Relaxed structures: VMoS2Te2

The amount of As in VMoS2Te2 was varied, by putting it in place of one S atom in cells of 24 and 12 atoms. In each cell the atoms and the lattice relaxed.

VMoS2Te2 (P-6m2), spin-polarized, relaxed in PBE+D3(BJ) (VASP):
{"group": "P-6m2", "cell": {"a": 3.31, "c": 12.441}, "sites": [["Mo", "1b", 0, 0, 0.5], ["S", "2g", 0, 0, 0.1143], ["Te", "2i", "2/3", "1/3", 0.3465], ["V", "1e", "2/3", "1/3", 0]]}

As substituting for S in VMoS2Te2 (P-6m2), 12.5% As, relaxed in PBE+D3(BJ) (VASP):
{"group": "P3m1", "cell": {"a": 6.693, "c": 12.501}, "sites": [["As", "1a", 0, 0, 0.8961], ["Mo", "1a", 0, 0, 0.5009], ["Mo", "3d", 0.5008, 0.0015, 0.5013], ["S", "1a", 0, 0, 0.0834], ["S", "3d", 0.0027, 0.5013, 0.1177], ["S", "3d", 0.5001, 0.0002, 0.8836], ["Te", "1b", "1/3", "2/3", 0.3512], ["Te", "1b", "1/3", "2/3", 0.6512], ["Te", "3d", 0.3317, 0.1659, 0.6523], ["Te", "3d", 0.3326, 0.1663, 0.3497], ["V", "1b", "1/3", "2/3", 0.0002], ["V", "3d", 0.3715, 0.1857, 0.001]]}

As substituting for S in VMoS2Te2 (P-6m2), 25% As, spin-polarized, relaxed in PBE+D3(BJ) (VASP):
12
Lattice="3.3295 0 0 -1.6647 2.8834 0 0 0 24.8563" pbc="T T T"
V 0 0 0.009
S 0 1.922 1.419
Te 0 0 4.306
Mo 0 1.922 6.201
Te 0 0 8.109
As 0 1.922 10.837
V 0 0 12.505
S 0 1.922 13.833
Te 0 0 16.78
Mo 0 1.922 18.679
Te 0 0 20.578
S 0 1.922 23.455
